Relaxed structures from a DFT study of Co on Si's site in SiC (F-43m)

They can include metastable forms and reference structures, such as a clean host or a free molecule. Learned potentials proposed many of the starting structures, and made any amorphous part.

A periodic cell (C36CoSi35, charge -1, atomic moments summing to 1.6 μB), relaxed in r2SCAN:
72
Lattice="0 -4.3567 8.7134 8.7134 0 4.3567 -4.3567 8.7134 0" pbc="T T T"
C 1.146 1.145 1.088
C -1.094 3.276 1.092
Si 2.176 0.001 2.156
Si 0.005 2.175 2.154
Si -2.182 4.359 2.18
Si 0.001 6.536 2.183
C -1.09 1.09 3.249
C 1.088 -1.092 3.254
C 3.27 1.092 3.265
C 1.09 3.273 3.265
C -1.094 5.447 3.269
C 3.258 5.448 3.271
C 1.083 7.62 3.272
Si 0 0.003 4.341
Si 2.179 2.183 4.349
Si 4.357 0.003 4.357
Si -2.175 2.175 4.353
Si 6.526 2.194 4.355
Si -0.004 4.351 4.354
Si 4.35 4.37 4.357
Si -2.185 6.536 4.358
Si 2.168 6.529 4.368
Co 4.356 8.711 4.357
C 3.267 -1.088 5.444
C 1.093 1.089 5.436
C 5.438 1.098 5.446
C -1.083 3.259 5.436
C 3.265 3.272 5.446
C 1.072 5.427 5.445
C 5.448 5.442 5.449
C -3.266 5.445 5.458
C 3.207 7.569 5.466
Si 2.179 0.003 6.533
Si 6.535 -0.01 6.513
Si 0 2.171 6.533
Si 4.355 2.183 6.535
Si 2.174 4.356 6.538
Si 0.001 6.531 6.534
Si 4.342 6.536 6.518
Si -0.004 -2.176 6.552
Si -2.178 4.343 6.551
C 1.102 -1.085 7.621
C 5.436 -1.09 7.628
C -1.07 1.068 7.625
C 3.267 1.095 7.625
C -3.202 3.217 7.615
C 1.089 3.259 7.627
C 5.444 3.268 7.629
C -1.08 5.443 7.622
C 3.268 5.433 7.635
Si 2.193 -2.172 8.707
Si 6.535 -2.177 8.713
Si 0.01 -0.009 8.714
Si 4.362 0.006 8.713
Si -2.169 2.166 8.709
Si 2.182 2.179 8.725
Si 0.001 4.353 8.714
Si 4.357 4.354 8.73
C 5.443 -3.268 9.802
C 3.28 -1.074 9.801
C 7.627 -1.082 9.789
C 1.09 1.086 9.807
C 5.448 1.091 9.799
C -1.082 3.257 9.801
C 3.268 3.265 9.822
Si 4.359 -2.169 10.89
Si 2.185 0.002 10.893
Si 6.539 0.002 10.889
Si 4.368 2.182 10.916
Si 2.185 4.367 10.919
C 7.574 -3.199 11.975
C 5.431 -1.067 11.981

A periodic cell (C36CoSi35, charge -1, atomic moments summing to 3.2 μB), relaxed in r2SCAN:
72
Lattice="0 -4.3567 8.7134 8.7134 0 4.3567 -4.3567 8.7134 0" pbc="T T T"
Co 0 0.001 0
C 1.167 1.138 1.138
C -1.086 3.264 1.093
Si 2.185 0.007 2.183
Si 0.017 2.166 2.167
Si -2.177 4.356 2.174
Si 2.186 4.362 2.183
Si 0.001 6.535 2.179
C 1.09 -1.092 3.265
C -1.086 1.092 3.261
C 3.285 1.091 3.281
C 1.095 3.274 3.268
C -1.091 5.445 3.267
C 3.266 5.456 3.268
C 1.086 7.623 3.267
Si -0.001 0 4.348
Si 4.364 0.001 4.363
Si -2.172 2.177 4.353
Si 2.183 2.182 4.355
Si 6.53 2.186 4.35
Si 0.003 4.352 4.35
Si 4.352 4.372 4.359
Si -2.183 6.534 4.356
Si 2.171 6.533 4.365
C 3.267 -1.092 5.445
C 1.094 1.086 5.44
C -1.076 3.262 5.431
C 3.267 3.273 5.449
C -3.268 5.445 5.447
C 1.073 5.434 5.447
C 5.446 1.093 5.452
C 5.446 5.449 5.45
C 3.195 7.576 5.494
Si -0.013 -2.19 6.544
Si 4.354 -2.181 6.538
Si 2.177 -0.004 6.536
Si 6.532 -0.006 6.538
Si 0.002 2.173 6.531
Si 4.358 2.181 6.536
Si -2.175 4.346 6.529
Si 2.174 4.36 6.538
Si 4.344 6.547 6.526
C 1.093 -1.098 7.62
C 5.428 -1.089 7.633
C -1.071 1.072 7.624
C 3.265 1.091 7.622
C -3.193 3.218 7.577
C 1.087 3.262 7.624
C 5.447 3.268 7.625
C -1.093 5.442 7.62
C 3.267 5.439 7.632
Si 2.186 -2.177 8.72
Si 6.528 -2.178 8.712
Si 0.008 -0.011 8.714
Si 4.359 0.007 8.717
Si -2.171 2.173 8.707
Si 2.18 2.179 8.717
Si -0.008 4.355 8.709
Si 4.355 4.356 8.72
C 5.428 -3.268 9.79
C 3.279 -1.071 9.805
C 7.624 -1.085 9.792
C 1.091 1.087 9.804
C 5.447 1.092 9.798
C -1.087 3.263 9.805
C 3.266 3.264 9.806
Si 4.358 -2.17 10.893
Si 6.537 0.003 10.889
Si 4.369 2.192 10.904
Si 2.172 4.365 10.89
C 7.549 -3.217 11.932
C 5.433 -1.068 11.982

A periodic cell (C36CoSi35, charge +1), relaxed in r2SCAN:
72
Lattice="0 -4.3567 8.7134 8.7134 0 4.3567 -4.3567 8.7134 0" pbc="T T T"
C 1.088 1.088 1.088
C -1.09 3.271 1.092
Si 2.185 -0.024 2.182
Si -0.022 2.178 2.183
Si -2.179 4.355 2.185
Si 0.001 6.527 2.176
C 1.091 -1.089 3.274
C -1.097 1.092 3.278
C 3.263 1.088 3.263
C 1.089 3.264 3.267
C -1.09 5.446 3.266
C 3.268 5.433 3.264
C 1.085 7.619 3.263
Si 2.177 6.528 4.327
Si 0.002 0.002 4.362
Si 4.354 -0.004 4.355
Si 2.176 2.177 4.357
Si 6.532 2.182 4.383
Si -0.003 4.36 4.354
Si 4.357 4.351 4.36
Si -2.171 6.537 4.358
C 3.269 -1.089 5.446
C 1.087 1.091 5.446
C 5.436 1.091 5.446
C 3.266 3.266 5.443
C 5.447 5.438 5.448
C -3.266 5.45 5.441
C 1.1 5.453 5.441
C 3.284 7.637 5.429
C -1.095 3.269 5.451
Si 0.024 -2.172 6.534
Si 4.365 -2.173 6.53
Si 2.182 0.006 6.531
Si 6.533 0.025 6.535
Si 0 2.182 6.536
Si 4.35 2.182 6.537
Si -2.177 4.383 6.535
Si 2.182 4.358 6.53
Si 4.384 6.532 6.538
C 1.09 -1.081 7.623
C 5.453 -1.089 7.621
C -1.095 1.095 7.625
C 3.267 1.088 7.623
C -3.283 3.28 7.639
C 1.091 3.27 7.62
C 5.444 3.266 7.625
C -1.078 5.451 7.621
C 3.268 5.452 7.618
Co 0.003 -4.346 8.714
Si 2.182 -2.176 8.691
Si 6.54 -2.177 8.714
Si -0.001 0.004 8.718
Si 4.354 0.002 8.71
Si -2.177 2.176 8.74
Si 2.176 2.176 8.705
Si 6.528 2.184 8.722
Si 0.006 4.353 8.712
Si 4.361 4.358 8.71
C 5.453 -3.268 9.805
C 3.27 -1.095 9.804
C 7.622 -1.09 9.809
C 1.092 1.088 9.802
C 5.441 1.092 9.815
C -1.083 3.265 9.803
C 3.266 3.266 9.792
Si 4.359 -2.184 10.893
Si 2.174 -0.01 10.885
Si 6.534 0.001 10.899
Si 4.328 2.172 10.887
Si 2.177 4.331 10.887
C 7.63 -3.277 11.987
C 5.45 -1.096 11.982

A periodic cell (C36CoSi35, charge +1, atomic moments summing to 1.7 μB), relaxed in r2SCAN:
72
Lattice="0 -4.3567 8.7134 8.7134 0 4.3567 -4.3567 8.7134 0" pbc="T T T"
C 1.093 1.084 1.107
C -1.092 3.272 1.088
Si 2.189 -0.028 2.19
Si -0.029 2.178 2.185
Si -2.182 4.361 2.18
Si 2.177 4.354 2.177
Si 0.004 6.527 2.176
C 1.089 -1.09 3.275
C -1.097 1.09 3.279
C 3.265 1.087 3.268
C 1.096 3.262 3.261
C -1.088 5.448 3.262
C 3.274 5.446 3.269
C 1.087 7.62 3.268
Si 0.004 4.358 4.341
Si 2.178 6.536 4.343
Si 0.001 0.002 4.364
Si 4.354 -0.004 4.36
Si -2.18 2.186 4.36
Si 2.178 2.176 4.359
Si 6.533 2.173 4.383
Si 4.359 4.353 4.363
Si -2.171 6.537 4.355
Co 4.354 8.669 4.357
C 3.268 -1.09 5.446
C 1.089 1.088 5.445
C 5.435 1.089 5.45
C -1.073 3.272 5.43
C 3.267 3.268 5.444
C -3.26 5.449 5.436
C 1.101 5.454 5.446
C 5.443 5.454 5.444
C 3.231 7.65 5.505
Si 0.027 -2.174 6.526
Si 4.362 -2.169 6.536
Si 2.182 0.005 6.531
Si 0.004 2.185 6.529
Si 4.35 2.182 6.539
Si -2.148 4.377 6.504
Si 2.183 4.358 6.534
Si 4.369 6.535 6.548
Si 6.504 0.016 6.566
C 1.089 -1.084 7.622
C 5.432 -1.087 7.645
C -1.094 1.098 7.619
C 3.265 1.088 7.625
C -3.23 3.298 7.569
C 1.091 3.268 7.62
C 5.444 3.269 7.622
C -1.078 5.448 7.62
C 3.265 5.449 7.625
Si 2.179 -2.181 8.687
Si 6.533 -2.176 8.717
Si 0 0.005 8.716
Si 4.341 -0.002 8.718
Si -2.175 2.184 8.727
Si 2.176 2.176 8.706
Si 0.007 4.354 8.71
Si 4.363 4.359 8.709
C 5.449 -3.268 9.806
C 3.261 -1.098 9.813
C 7.621 -1.091 9.807
C 1.093 1.088 9.801
C 5.444 1.093 9.813
C -1.082 3.266 9.8
C 3.268 3.266 9.792
Si 4.357 -2.187 10.896
Si 6.535 0 10.897
Si 4.34 2.178 10.882
Si 2.171 4.328 10.88
C 7.623 -3.271 11.955
C 5.451 -1.098 11.98

A periodic cell (C36CoSi35, charge -3, atomic moments summing to 2.2 μB), relaxed in r2SCAN:
72
Lattice="0 -4.3567 8.7134 8.7134 0 4.3567 -4.3567 8.7134 0" pbc="T T T"
Co 0.003 0.001 0.002
C -1.088 3.264 1.09
C 1.166 1.153 1.157
Si 2.176 0.023 2.169
Si 0.028 2.17 2.166
Si -2.176 4.358 2.17
Si 2.187 4.368 2.186
Si -0.001 6.544 2.18
C 1.095 -1.091 3.263
C -1.083 1.092 3.254
C 3.289 1.09 3.288
C 1.099 3.287 3.28
C -1.089 5.446 3.265
C 3.263 5.459 3.272
C 1.088 7.622 3.269
Si 0.001 0.005 4.341
Si -2.168 2.172 4.35
Si 6.544 2.17 4.335
Si 4.371 0.003 4.365
Si 2.186 2.182 4.354
Si 0.002 4.357 4.357
Si 4.354 4.377 4.356
Si -2.186 6.533 4.356
Si 2.183 6.548 4.382
C 3.268 -1.093 5.446
C 1.096 1.086 5.44
C -1.076 3.262 5.427
C -3.266 5.443 5.447
C 1.072 5.431 5.45
C 5.449 5.45 5.449
C 5.452 1.091 5.452
C 3.27 3.273 5.452
C 3.196 7.558 5.512
Si -0.022 -2.191 6.543
Si 2.176 -0.007 6.537
Si 6.546 -0.02 6.524
Si -0.002 2.172 6.53
Si 4.363 2.176 6.533
Si -2.189 4.333 6.545
Si 2.174 4.36 6.54
Si -0.005 6.525 6.542
Si 4.336 6.544 6.528
C 1.096 -1.1 7.622
C 5.426 -1.09 7.632
C -1.069 1.068 7.624
C 3.264 1.092 7.622
C -3.194 3.199 7.56
C 1.083 3.262 7.626
C 5.448 3.267 7.624
C -1.1 5.441 7.62
C 3.265 5.427 7.643
Si 2.171 -2.194 8.736
Si 6.526 -2.179 8.712
Si 0.008 -0.011 8.712
Si 4.358 0.003 8.715
Si -2.183 2.187 8.691
Si 2.179 2.181 8.72
Si -0.017 4.36 8.707
Si 4.355 4.352 8.726
C 5.422 -3.269 9.785
C 3.275 -1.065 9.805
C 7.624 -1.075 9.78
C 1.089 1.089 9.805
C 5.449 1.082 9.781
C -1.09 3.263 9.804
C 3.263 3.262 9.811
Si 4.355 -2.169 10.892
Si 6.536 0.004 10.886
Si 4.38 2.187 10.903
Si 2.18 4.381 10.904
C 7.548 -3.202 11.914
C 5.433 -1.064 11.982

A periodic cell (C36CoSi35, charge -3, atomic moments summing to 2.6 μB), relaxed in r2SCAN:
72
Lattice="0 -4.3567 8.7134 8.7134 0 4.3567 -4.3567 8.7134 0" pbc="T T T"
Co 0.003 0 0.001
C -1.086 3.265 1.091
C 1.161 1.157 1.158
Si 2.176 0.021 2.174
Si 0.028 2.174 2.168
Si -2.176 4.355 2.171
Si 2.186 4.362 2.185
Si 0 6.545 2.179
C 1.093 -1.091 3.264
C -1.083 1.094 3.257
C 3.29 1.088 3.286
C 1.098 3.285 3.279
C -1.09 5.447 3.265
C 3.263 5.455 3.271
C 1.091 7.621 3.269
Si 0.001 0.003 4.341
Si 6.544 2.177 4.335
Si 4.373 0.001 4.363
Si -2.17 2.176 4.352
Si 2.186 2.185 4.354
Si 0.002 4.355 4.357
Si 4.351 4.371 4.357
Si -2.183 6.537 4.356
Si 2.183 6.546 4.381
C 3.271 -1.091 5.444
C 1.096 1.087 5.44
C -1.075 3.263 5.428
C -3.265 5.444 5.445
C 1.071 5.432 5.449
C 5.454 1.093 5.453
C 3.268 3.273 5.453
C 5.447 5.447 5.45
C 3.204 7.557 5.513
Si -0.022 -2.185 6.539
Si 4.352 -2.182 6.541
Si 2.178 -0.008 6.536
Si 6.546 -0.022 6.529
Si -0.001 2.175 6.53
Si 4.363 2.181 6.535
Si -2.189 4.33 6.54
Si 2.173 4.357 6.542
Si 4.336 6.544 6.53
C 1.096 -1.098 7.62
C 5.427 -1.089 7.632
C -1.07 1.069 7.624
C 3.264 1.093 7.622
C -3.204 3.198 7.559
C 1.082 3.262 7.626
C 5.448 3.268 7.626
C -1.101 5.442 7.618
C 3.266 5.428 7.643
Si 2.173 -2.185 8.734
Si 6.526 -2.176 8.713
Si 0.008 -0.015 8.711
Si 4.357 -0.001 8.715
Si -2.185 2.184 8.693
Si 2.179 2.184 8.719
Si 4.355 4.349 8.727
Si -0.018 4.355 8.709
C 5.42 -3.27 9.787
C 3.277 -1.069 9.804
C 7.625 -1.075 9.78
C 1.089 1.088 9.804
C 5.448 1.082 9.784
C -1.093 3.262 9.802
C 3.264 3.262 9.81
Si 4.356 -2.166 10.893
Si 6.535 0 10.886
Si 4.377 2.186 10.901
Si 2.18 4.378 10.899
C 7.556 -3.198 11.911
C 5.43 -1.067 11.984

A periodic cell (C36CoSi35, charge -2, atomic moments summing to 2.4 μB), relaxed in r2SCAN:
72
Lattice="0 -4.3567 8.7134 8.7134 0 4.3567 -4.3567 8.7134 0" pbc="T T T"
Co -4.354 8.712 0.001
C -1.087 3.265 1.091
C 1.159 1.154 1.156
Si 2.174 0.022 2.171
Si 0.027 2.172 2.168
Si -2.176 4.357 2.171
Si 2.186 4.365 2.187
Si 0 6.542 2.179
C 1.094 -1.091 3.264
C -1.084 1.095 3.256
C 3.289 1.089 3.286
C 1.097 3.286 3.28
C -1.089 5.446 3.266
C 3.263 5.457 3.272
C 1.091 7.622 3.269
Si 0.001 0.005 4.339
Si 6.545 2.174 4.335
Si 4.373 0.002 4.364
Si -2.17 2.173 4.351
Si 2.186 2.184 4.354
Si 0.002 4.356 4.358
Si 4.353 4.375 4.358
Si -2.184 6.534 4.356
Si 2.184 6.545 4.383
C 3.27 -1.092 5.444
C 1.096 1.087 5.439
C -1.078 3.263 5.429
C -3.265 5.445 5.447
C 5.454 1.092 5.453
C 3.269 3.273 5.452
C 1.071 5.432 5.451
C 5.448 5.448 5.451
C 3.203 7.558 5.513
Si -0.021 -2.187 6.54
Si 2.178 -0.006 6.536
Si 6.547 -0.021 6.527
Si -0.002 2.173 6.529
Si 4.364 2.178 6.533
Si -2.19 4.332 6.542
Si 2.174 4.36 6.541
Si -0.005 6.529 6.542
Si 4.336 6.542 6.531
C 1.097 -1.097 7.619
C 5.426 -1.089 7.632
C -1.07 1.069 7.623
C 3.264 1.093 7.622
C -3.202 3.199 7.56
C 1.082 3.262 7.626
C 5.448 3.268 7.626
C -1.102 5.443 7.62
C 3.267 5.427 7.645
Si 2.171 -2.189 8.735
Si 6.527 -2.177 8.712
Si 0.007 -0.014 8.711
Si 4.358 0.001 8.715
Si -2.186 2.184 8.693
Si 2.179 2.182 8.72
Si -0.018 4.358 8.709
Si 4.355 4.351 8.728
C 5.421 -3.269 9.786
C 3.275 -1.067 9.804
C 7.626 -1.074 9.779
C 1.089 1.088 9.804
C 5.448 1.081 9.782
C -1.093 3.262 9.804
C 3.263 3.261 9.811
Si 4.356 -2.168 10.893
Si 6.536 0.002 10.884
Si 4.378 2.184 10.901
Si 2.182 4.38 10.901
C 7.556 -3.2 11.913
C 5.432 -1.065 11.983

A periodic cell (C36CoSi35, atomic moments summing to 0.8 μB), relaxed in r2SCAN:
72
Lattice="0 -4.3567 8.7134 8.7134 0 4.3567 -4.3567 8.7134 0" pbc="T T T"
C 1.114 1.096 1.085
C -1.096 3.266 1.09
Si 2.185 -0.014 2.171
Si -0.014 2.168 2.172
Si -2.182 4.36 2.18
Si 0.001 6.531 2.177
C 1.091 -1.089 3.267
C -1.098 1.087 3.269
C 3.266 1.088 3.265
C 1.094 3.265 3.259
C -1.089 5.445 3.264
C 3.267 5.454 3.267
C 1.079 7.619 3.266
Si 0.004 4.354 4.346
Si 0 0 4.356
Si 4.353 -0.001 4.358
Si -2.176 2.183 4.36
Si 2.178 2.179 4.354
Si 6.521 2.175 4.374
Si 4.355 4.366 4.358
Si -2.176 6.534 4.356
Si 2.17 6.542 4.351
Co 4.36 8.685 4.355
C 3.268 -1.091 5.446
C 1.091 1.087 5.442
C -1.074 3.268 5.432
C 3.266 3.272 5.444
C -3.26 5.444 5.446
C 1.091 5.446 5.441
C 5.448 5.454 5.443
C 5.427 1.093 5.453
C 3.212 7.636 5.47
Si 0.014 -2.189 6.543
Si 4.363 -2.175 6.534
Si 2.179 0 6.534
Si 6.513 0.009 6.544
Si 0.004 2.18 6.531
Si 4.347 2.183 6.539
Si -2.155 4.361 6.526
Si 2.178 4.361 6.531
Si 4.36 6.548 6.529
C 1.094 -1.093 7.624
C 5.434 -1.086 7.637
C -1.079 1.083 7.623
C 3.263 1.09 7.627
C -3.207 3.272 7.598
C 1.092 3.268 7.623
C 5.443 3.267 7.625
C -1.074 5.448 7.618
C 3.265 5.449 7.624
Si 2.188 -2.186 8.699
Si 6.533 -2.175 8.715
Si 0.004 -0.007 8.716
Si 4.349 0.002 8.718
Si -2.165 2.183 8.714
Si 2.178 2.179 8.714
Si 0.005 4.356 8.712
Si 4.361 4.359 8.716
C 5.447 -3.267 9.807
C 3.268 -1.089 9.806
C 7.623 -1.092 9.806
C 1.091 1.086 9.803
C 5.447 1.091 9.808
C -1.078 3.263 9.803
C 3.267 3.268 9.803
Si 4.357 -2.176 10.894
Si 2.182 0 10.89
Si 6.537 0.001 10.898
Si 4.359 2.189 10.897
Si 2.175 4.343 10.9
C 7.594 -3.26 11.99
C 5.441 -1.084 11.984

A periodic cell (C36CoSi35, atomic moments summing to 2.5 μB), relaxed in r2SCAN:
72
Lattice="0 -4.3567 8.7134 8.7134 0 4.3567 -4.3567 8.7134 0" pbc="T T T"
C 1.141 1.138 1.085
C -1.092 3.276 1.094
Si 2.18 -0.019 2.17
Si -0.014 2.174 2.166
Si -2.183 4.361 2.182
Si 0.003 6.532 2.18
C 1.083 -1.094 3.261
C -1.094 1.087 3.262
C 3.266 1.09 3.26
C 1.094 3.264 3.256
C -1.091 5.446 3.266
C 3.265 5.45 3.267
C 1.085 7.621 3.271
Si -0.002 4.349 4.346
Si -0.001 0 4.353
Si 4.354 -0.001 4.357
Si -2.178 2.181 4.357
Si 2.177 2.179 4.352
Si 6.516 2.201 4.372
Si 4.35 4.367 4.359
Si -2.18 6.535 4.357
Si 2.165 6.522 4.357
Co 4.358 8.699 4.355
C 3.267 -1.09 5.444
C 1.093 1.087 5.439
C 5.434 1.095 5.448
C -1.077 3.261 5.434
C 3.264 3.27 5.443
C 1.078 5.431 5.44
C 5.446 5.445 5.448
C -3.266 5.446 5.451
C 3.2 7.588 5.471
Si 0.008 -2.178 6.546
Si 2.182 0.005 6.532
Si 6.521 -0.001 6.535
Si 0.004 2.173 6.532
Si 4.351 2.185 6.538
Si -2.163 4.355 6.529
Si 2.174 4.356 6.533
Si 0.004 6.533 6.531
Si 4.35 6.537 6.522
C 1.098 -1.084 7.619
C 5.431 -1.091 7.636
C -1.07 1.073 7.624
C 3.267 1.094 7.626
C -3.188 3.234 7.609
C 1.091 3.263 7.625
C 5.444 3.269 7.627
C -1.077 5.444 7.62
C 3.264 5.442 7.626
Si 2.198 -2.165 8.691
Si 6.535 -2.177 8.714
Si 0.01 -0.005 8.716
Si 4.356 0.008 8.716
Si -2.162 2.158 8.715
Si 2.181 2.18 8.719
Si 0.006 4.352 8.713
Si 4.358 4.359 8.72
C 5.446 -3.266 9.807
C 3.276 -1.081 9.804
C 7.623 -1.089 9.802
C 1.093 1.088 9.805
C 5.448 1.096 9.81
C -1.082 3.258 9.8
C 3.271 3.269 9.812
Si 4.359 -2.172 10.893
Si 2.184 0.002 10.89
Si 6.537 0.002 10.896
Si 4.359 2.186 10.908
Si 2.181 4.35 10.906
C 7.575 -3.206 11.985
C 5.432 -1.073 11.983

A periodic cell (C72CoSi71, charge -1, atomic moments summing to 1.6 μB), relaxed in r2SCAN:
144
Lattice="-8.7134 -6.535 6.535 -8.7134 -6.535 -6.535 8.7134 -6.535 6.535" pbc="T T T"
Si -6.538 -6.53 -4.386
C -7.628 -7.622 -3.287
C -5.443 -5.444 -3.268
Si -13.069 -10.894 -2.173
Si -4.359 -10.884 -2.178
Si -10.888 -8.715 -2.183
Si -6.544 -8.707 -2.19
Si -8.714 -6.536 -2.196
Si -4.36 -6.533 -2.18
C -14.148 -11.976 -1.086
C -5.447 -11.979 -1.089
C -11.976 -9.802 -1.088
C -7.625 -9.801 -1.092
C -3.29 -9.781 -1.087
C -9.796 -7.625 -1.094
C -5.459 -7.617 -1.093
C -3.273 -5.448 -1.087
Si -10.89 -10.891 0.004
Si -6.536 -10.889 -0.002
Si -2.192 -10.88 -0.002
Si -8.713 -8.713 0.001
Si -4.37 -8.703 -0.003
Si 0 -8.712 0
Si -6.547 -6.535 0.001
Si -2.18 -6.535 0
Si -4.371 -4.367 0.004
Si 0.001 -4.359 0
Si -2.192 -2.193 0.003
Co -0.001 -0.003 0
C -11.98 -11.98 1.091
C -7.623 -11.983 1.087
C -3.278 -11.977 1.086
C 1.148 -11.922 1.091
C -9.801 -9.802 1.094
C -5.45 -9.8 1.089
C -1.096 -9.79 1.086
C -7.629 -7.625 1.095
C -3.272 -7.621 1.087
C 1.089 -7.623 1.091
C -5.459 -5.454 1.094
C -1.09 -5.449 1.091
C -3.291 -3.292 1.089
C 1.095 -3.282 1.087
C -1.153 -1.154 1.099
Si 0.004 -10.895 2.149
Si -0.009 -2.178 2.149
Si -10.892 -13.071 2.178
Si -6.535 -13.072 2.179
Si -2.177 -13.081 2.15
Si -13.068 -10.885 2.178
Si -8.711 -10.893 2.181
Si -4.358 -10.895 2.174
Si -10.883 -8.707 2.191
Si -6.538 -8.714 2.185
Si -2.179 -8.713 2.174
Si 2.183 -8.713 2.177
Si -8.713 -6.536 2.198
Si -4.36 -6.538 2.18
Si 0 -6.536 2.18
Si -2.183 -4.359 2.178
Si 2.178 -4.359 2.175
C -1.087 -11.985 3.248
C -9.801 -16.332 3.268
C -5.449 -16.342 3.273
C -11.983 -14.159 3.266
C -7.624 -14.159 3.266
C -3.273 -14.163 3.27
C -9.804 -11.983 3.267
C -5.444 -11.985 3.267
C -11.978 -9.8 3.273
C -7.624 -9.81 3.269
C -3.265 -9.807 3.262
C 1.088 -9.797 3.267
C -9.799 -7.622 3.288
C -5.441 -7.627 3.268
C -1.09 -7.625 3.269
C 3.269 -7.623 3.27
C -3.269 -5.449 3.27
C 1.09 -5.448 3.27
C -1.088 -3.276 3.269
C 3.264 -3.265 3.263
Si -2.172 -10.901 4.345
Si -8.721 -17.43 4.387
Si -10.896 -15.247 4.359
Si -6.536 -15.248 4.361
Si -8.714 -13.071 4.356
Si -4.354 -13.075 4.356
Si -10.892 -10.894 4.361
Si -6.53 -10.896 4.359
Si 2.174 -10.892 4.351
Si -8.706 -8.713 4.386
Si -4.356 -8.723 4.357
Si 0.002 -8.714 4.356
Si 4.355 -8.713 4.362
Si -6.538 -6.544 4.387
Si -2.179 -6.537 4.358
Si 2.179 -6.535 4.358
Si -0.003 -4.358 4.357
C -9.862 -18.454 5.441
C -7.619 -16.325 5.449
C -9.804 -14.157 5.445
C -5.442 -14.159 5.449
C -7.623 -11.986 5.446
C -3.255 -11.991 5.443
C 1.084 -11.982 5.441
C -5.424 -9.828 5.448
C -1.089 -9.806 5.442
C 3.262 -9.806 5.446
C -7.56 -7.687 5.44
C -3.267 -7.628 5.445
C 1.09 -7.625 5.448
C 5.435 -7.63 5.449
C -1.09 -5.448 5.449
C -9.808 -9.817 5.45
Si -6.522 -17.413 6.536
Si -4.343 -15.24 6.538
Si -6.534 -13.072 6.535
Si -2.166 -13.072 6.536
Si -4.344 -10.905 6.532
Si -0.001 -10.894 6.535
Si -6.522 -8.729 6.533
Si -2.178 -8.718 6.532
Si 2.176 -8.717 6.538
Si -4.356 -6.536 6.535
Si 0 -6.536 6.536
Si 4.356 -6.536 6.536
C -5.424 -16.316 7.623
C -3.255 -14.153 7.629
C -5.442 -11.985 7.623
C -1.083 -11.982 7.63
C -3.264 -9.807 7.624
C 1.087 -9.806 7.628
C -5.435 -7.631 7.621
C -1.09 -7.625 7.622
C 3.266 -7.627 7.625
Si -4.353 -13.069 8.716
Si -2.175 -10.892 8.719
Si 2.17 -10.9 8.726
Si -4.355 -8.713 8.709
Si -0.003 -8.714 8.715
Si 4.354 -8.721 8.714
C -3.272 -11.979 9.803
C 1.086 -11.984 9.823
Si -2.176 -13.064 10.921
